Relaxed structures: SrMnO3

In SrMnO3, a fraction x of the Sr atoms was replaced by Ba. Every composition used one cell of 20 atoms with 4 of these sites, and the atoms and the lattice relaxed.

BaSr3Mn4O12 (P-6m2), spin-polarized, not the ground state, unstable to distortion according to a learned potential, relaxed in PBE (VASP):
{"group": "P-6m2", "cell": {"a": 5.558, "c": 9.244}, "sites": [["Ba", "1e", "2/3", "1/3", 0], ["Mn", "2h", "1/3", "2/3", 0.137], ["Mn", "2i", "2/3", "1/3", 0.3636], ["O", "3j", 0.1842, 0.3683, 0], ["O", "3k", 0.3642, 0.1821, 0.5], ["O", "6n", 0.0039, 0.502, 0.2553], ["Sr", "1d", "1/3", "2/3", 0.5], ["Sr", "2g", 0, 0, 0.2644]]}

BaSrMn2O6 (P63/mmc), spin-polarized, not the ground state, relaxed in PBE (VASP):
{"group": "P6_3/mmc", "cell": {"a": 5.607, "c": 9.305}, "sites": [["Ba", "2d", "1/3", "2/3", 0.75], ["Mn", "4f", "1/3", "2/3", 0.1134], ["O", "6g", 0, 0.5, 0], ["O", "6h", 0.1847, 0.3695, 0.25], ["Sr", "2a", 0, 0, 0]]}

BaMnO3 (P63/mmc), spin-polarized, not the ground state, relaxed in PBE (VASP):
{"group": "P6_3/mmc", "cell": {"a": 5.714, "c": 9.327}, "sites": [["Ba", "2a", 0, 0, 0], ["Ba", "2d", "1/3", "2/3", 0.75], ["Mn", "4f", "1/3", "2/3", 0.1129], ["O", "6g", 0, 0.5, 0], ["O", "6h", 0.1883, 0.3767, 0.25]]}
